Relaxed structures: Cu5SnAs

In Cu5SnAs, one As atom in 4 was replaced by P, Ge or Pb. All runs used one cell of 28 atoms, in which the atoms and the lattice relaxed.

Cu5SnAs (P4/mmm), relaxed in HSE06:
{"group": "P4/mmm", "cell": {"a": 4.093, "c": 6.256}, "sites": [["As", "1b", 0, 0, 0.5], ["Cu", "1a", 0, 0, 0], ["Cu", "4i", 0, 0.5, 0.2835], ["Sn", "1c", 0.5, 0.5, 0]]}

P substituting for As in Cu5SnAs (P4/mmm), 1 in 4, relaxed in r2SCAN:
{"group": "I4/mmm", "cell": {"a": 8.039, "c": 12.47}, "sites": [["As", "2b", 0, 0, 0.5], ["As", "4c", 0, 0.5, 0], ["Cu", "4d", 0, 0.5, 0.25], ["Cu", "4e", 0, 0, 0.2526], ["Cu", "16n", 0, 0.2412, 0.1063], ["Cu", "16n", 0, 0.2508, 0.3907], ["P", "2a", 0, 0, 0], ["Sn", "8f", 0.25, 0.25, 0.25]]}

P substituting for As in Cu5SnAs (P4/mmm), 1 in 4, relaxed in PBEsol:
{"group": "I4/mmm", "cell": {"a": 7.999, "c": 12.374}, "sites": [["As", "2b", 0, 0, 0.5], ["As", "4c", 0, 0.5, 0], ["Cu", "4d", 0, 0.5, 0.25], ["Cu", "4e", 0, 0, 0.2524], ["Cu", "16n", 0, 0.2413, 0.106], ["Cu", "16n", 0, 0.2508, 0.3911], ["P", "2a", 0, 0, 0], ["Sn", "8f", 0.25, 0.25, 0.25]]}

P substituting for As in Cu5SnAs (P4/mmm), 1 in 4, relaxed in HSE06:
{"group": "I4/mmm", "cell": {"a": 8.134, "c": 12.521}, "sites": [["As", "2b", 0, 0, 0.5], ["As", "4c", 0, 0.5, 0], ["Cu", "4d", 0, 0.5, 0.25], ["Cu", "4e", 0, 0, 0.2526], ["Cu", "16n", 0, 0.2419, 0.1053], ["Cu", "16n", 0, 0.2507, 0.3921], ["P", "2a", 0, 0, 0], ["Sn", "8f", 0.25, 0.25, 0.25]]}

Ge substituting for As in Cu5SnAs (P4/mmm), 1 in 4, relaxed in r2SCAN:
{"group": "I4/mmm", "cell": {"a": 8.091, "c": 12.411}, "sites": [["As", "2b", 0, 0, 0.5], ["As", "4c", 0, 0.5, 0], ["Cu", "4d", 0, 0.5, 0.25], ["Cu", "4e", 0, 0, 0.2445], ["Cu", "16n", 0, 0.2492, 0.3896], ["Cu", "16n", 0, 0.2498, 0.1082], ["Ge", "2a", 0, 0, 0], ["Sn", "8f", 0.25, 0.25, 0.25]]}

Ge substituting for As in Cu5SnAs (P4/mmm), 1 in 4, relaxed in PBEsol:
{"group": "I4/mmm", "cell": {"a": 8.047, "c": 12.33}, "sites": [["As", "2b", 0, 0, 0.5], ["As", "4c", 0, 0.5, 0], ["Cu", "4d", 0, 0.5, 0.25], ["Cu", "4e", 0, 0, 0.2457], ["Cu", "16n", 0, 0.2494, 0.3901], ["Cu", "16n", 0, 0.2499, 0.1081], ["Ge", "2a", 0, 0, 0], ["Sn", "8f", 0.25, 0.25, 0.25]]}

Ge substituting for As in Cu5SnAs (P4/mmm), 1 in 4, relaxed in HSE06:
{"group": "I4/mmm", "cell": {"a": 8.19, "c": 12.454}, "sites": [["As", "2b", 0, 0, 0.5], ["As", "4c", 0, 0.5, 0], ["Cu", "4d", 0, 0.5, 0.25], ["Cu", "4e", 0, 0, 0.2451], ["Cu", "16n", 0, 0.2494, 0.391], ["Cu", "16n", 0, 0.2501, 0.1073], ["Ge", "2a", 0, 0, 0], ["Sn", "8f", 0.25, 0.25, 0.25]]}

Pb substituting for As in Cu5SnAs (P4/mmm), 1 in 4, relaxed in r2SCAN:
28
Lattice="-0.1271 8.2299 0 -8.121 0.1284 0 3.9969 4.0507 6.3227" pbc="T T T"
Cu -4.202 8.335 0.224
Cu -3.903 4.339 0.332
Sn -6.393 6.391 0.369
Sn -1.953 6.433 0.417
Cu -0.028 2.012 1.172
Cu -6.295 8.829 1.637
Cu -4.221 2.27 1.723
Cu -6.083 4.05 1.739
Cu -1.969 3.564 1.87
Cu -0.146 5.352 1.938
Cu -4.211 6.39 1.858
Cu -2.309 8.958 1.855
As 0.123 3.292 3.164
As -3.989 4.32 3.164
Pb -0.242 7.825 3.164
As -4.384 8.468 3.164
Cu -0.146 5.352 4.389
Cu -1.969 3.564 4.457
Cu -4.211 6.39 4.47
Cu -2.309 8.958 4.473
Cu 2.038 3.922 4.589
Cu -4.348 10.5 4.604
Cu 1.826 8.701 4.69
Cu -0.155 10.242 5.156
Sn -1.953 6.433 5.911
Cu -3.903 4.339 5.995
Sn 1.728 6.263 5.958
Cu -4.202 8.335 6.103

Pb substituting for As in Cu5SnAs (P4/mmm), 1 in 4, relaxed in PBEsol:
28
Lattice="-0.1801 8.2081 0 -8.1379 0.1801 0 3.9789 4.014 6.1932" pbc="T T T"
Cu -3.933 4.307 0.267
Sn -1.923 6.427 0.445
Cu -4.444 8.439 0.379
Sn -6.505 6.475 0.475
Cu -0.056 2.156 0.922
Cu -6.044 4.097 1.749
Cu -4.213 2.319 1.76
Cu -1.962 3.479 1.835
Cu -4.223 6.365 1.791
Cu -2.328 8.979 1.776
Cu -6.513 9.074 1.768
Cu -0.141 5.12 1.898
As 0.207 3.006 3.099
As -3.902 4.359 3.099
Pb -0.369 7.617 3.099
As -4.479 8.449 3.099
Cu -0.141 5.12 4.3
Cu -1.962 3.479 4.363
Cu 2.094 3.917 4.449
Cu -4.223 6.365 4.407
Cu 1.625 8.894 4.43
Cu -2.328 8.979 4.422
Cu -4.393 10.527 4.438
Cu -0.236 10.364 5.276
Sn 1.633 6.295 5.723
Sn -1.923 6.427 5.753
Cu -4.444 8.439 5.819
Cu -3.933 4.307 5.931
